Magnetic moments of Fe4CoB2Si (I4/mcm)

The starting structure is Materials Project mp-1105487.

VASP relaxed the atoms and the lattice in PBE, with PBE PAW potentials (B, Si, Fe_pv, Co), a 520 eV cutoff, Gaussian smearing of 0.1 eV and 7×7×7 k-points along the computed cell's own vectors. The spins are collinear and spin–orbit coupling is left out, so no moment has an orbital part. An atom's moment is the part within a sphere round it, so the atoms' moments needn't add up to the cell's. In a test, such moments on V to Ni lay typically 0.2 to 0.4 μB from measured ordered moments. In a test, a search of spin orders like the one below ended with antiparallel spins for three in four known antiferromagnets, and with parallel ones for seven in eight ferromagnets.

Computing times, on virtual CPUs of a shared Intel Xeon server
Method | k-points | Work | Runs | Total CPU time
PBE (VASP) | 7×7×7 | 1 cell of 16 atoms, relaxed | 5 | 11 h
A total includes any relaxation, mostly from another method's geometry, and further runs for band edges, spin states, other properties or references, whose cells and meshes can differ.

The PBE formation energy is against the pure elements, each relaxed by the same method, and has no fitted corrections. In a test on known compounds, such values lay typically 0.05 eV per atom from measured enthalpies, and over 0.18 in one case of ten. It doesn't show whether the crystal is stable against other compounds.

The crystal is tetragonal (I4/mcm). Its 16-atom cell in extended XYZ format, in Å:
16
Lattice="-2.7263 2.7263 5.1517 2.7263 -2.7263 5.1517 2.7263 2.7263 -5.1517" pbc="T T T"
B -0.669 2.058 5.152
B 3.395 0.669 0
B 0.669 2.058 0
B 2.058 0.669 5.152
Si 0 0 2.576
Si 0 0 7.728
Fe 0.903 3.629 -1.413
Fe 1.824 -0.903 3.738
Fe 1.824 0.903 -1.413
Fe 0.903 1.824 3.738
Fe 1.824 -0.903 6.565
Fe 0.903 3.629 1.413
Fe 0.903 1.824 6.565
Fe 1.824 0.903 1.413
Co 0 0 5.152
Co 0 0 0

Spin moments in μB, in the same order of atoms:
PBE: −0.09 −0.09 −0.09 −0.09 −0.07 −0.07 1.65 1.65 1.65 1.65 1.65 1.65 1.65 1.65 0.91 0.91

Property | Method and value
Net spin moment of the 16-atom cell | PBE gives 14.10 μB
Formation energy | PBE gives −0.341 eV/atom
Volume | PBE gives 9.57 Å³ per atom

In PBE the state given has parallel spins, and no gap or one of under 0.1 eV. Its spins started with sizes of 3 μB on Fe and 2.5 μB on Co. The crystal was first relaxed from a start with parallel spins, and two other patterns of signs were then tried at that geometry. The first state is the one given. The nearest other had antiparallel spins that don't cancel, with a net moment of 4.35 μB for this cell, and lay 70 meV per atom of Co or Fe above it. An order that wasn't tried may lie lower. The relaxation kept the symmetry of the atoms and their starting spins. Any distortions of under 0.02 Å were then averaged out.

The measured lattice constant a is 5.5332 Å at 295 K (McGuire et al., 2015), while PBE gives 5.453 Å. The measured lattice constant c is 10.2692 Å at 295 K (McGuire et al., 2015), while PBE gives 10.303 Å. The measured saturation moment per atom is 0.905 μB at 5 K (McGuire et al., 2015; it includes the orbital moment), while PBE gives 0.88 μB.